Relaxed structures: Ca4Ir2Rh2AlGa

In Ca4Ir2Rh2AlGa, every Rh atom was replaced by Co, Ni or Pt. Each began in the structure of Ca4Ir2Rh2AlGa, and the atoms and the lattice relaxed within its symmetry.

Ca4Ir2Rh2AlGa (C2), relaxed in PBEsol:
{"group": "C2", "cell": {"a": 9.723, "b": 5.677, "c": 7.915, "beta": 114.04}, "sites": [["Al", "2b", 0, 0.9975, 0.5], ["Ca", "4c", 0.2036, 0.5001, 0.1013], ["Ca", "4c", 0.2041, 0.5006, 0.6027], ["Ga", "2a", 0, 0.9992, 0], ["Ir", "4c", 0.0004, 0.732, 0.7491], ["Rh", "4c", 0.0002, 0.2695, 0.7482]]}
